Trigonal Al2CS from first principles

The starting structure is that of AlAs (F-43m), with As replaced by equal parts of C and S in one ordered arrangement.

Method
The geometry is from PBE (GPAW, 500 eV cutoff) under symmetry constraints. Single-point runs followed with G0W0@PBEsol (VASP) and r2SCAN (Quantum ESPRESSO). Values from the machine-learned potential PET-OMAD-S follow a separate relaxation.

The G0W0@PBEsol gap is rough, as its k-mesh is coarse. The formation energy's elemental references include diamond-cubic C and the S8 molecule.

Structure
The crystal is trigonal (R3m). Its primitive cell in extended XYZ format, in Å:
4
Lattice="2.9965 0 1.73 0 0 3.46 -0.9988 -6.0756 -1.73" pbc="T T T"
C 0 -2.305 0
Al 0 -0.388 0
Al 0.999 -2.664 1.73
S 0.999 -5.276 1.73

Properties
Band gap (eV): PBE gives 0.91, G0W0@PBEsol gives 1.72, r2SCAN gives 1.24
Formation energy (eV/atom): PBE gives −0.469, PET-OMAD-S gives −0.450
Volume per atom (Å³): PBE gives 15.75, PET-OMAD-S gives 15.31
Bulk modulus (GPa): PET-OMAD-S gives 99
Harmonic-mean electron mass (m_e): r2SCAN gives 0.331
Harmonic-mean hole mass (m_e): r2SCAN gives 0.48
Shear modulus (GPa): PET-OMAD-S gives 61
Highest TO phonon at Γ (cm⁻¹): PBE gives 719, PET-OMAD-S gives 727

In PBE the gap is indirect; the valence edge is mainly C p.

Stability
At 0 K, PBE finds no imaginary vibration at the zone centre.

Computing times, on virtual CPUs of a shared Intel Xeon (Granite Rapids) server
Method | k-points | One run
PBE (GPAW) | 9×9×9 | 2.4 min on 1 CPU
r2SCAN (Quantum ESPRESSO) | 9×9×9 | not given
HSE06@PBE (GPAW) | 5×5×5 | 60 s on 2 CPUs
G0W0@PBEsol (VASP) | 4×4×4 | not given
PET-OMAD-S | n/a | under 1 s on 1 CPU
One run is the wall time to compute the 4-atom cell from scratch, at fixed geometry with those k-points, plus any analysis of its bands, orbitals and charges, which differs between methods.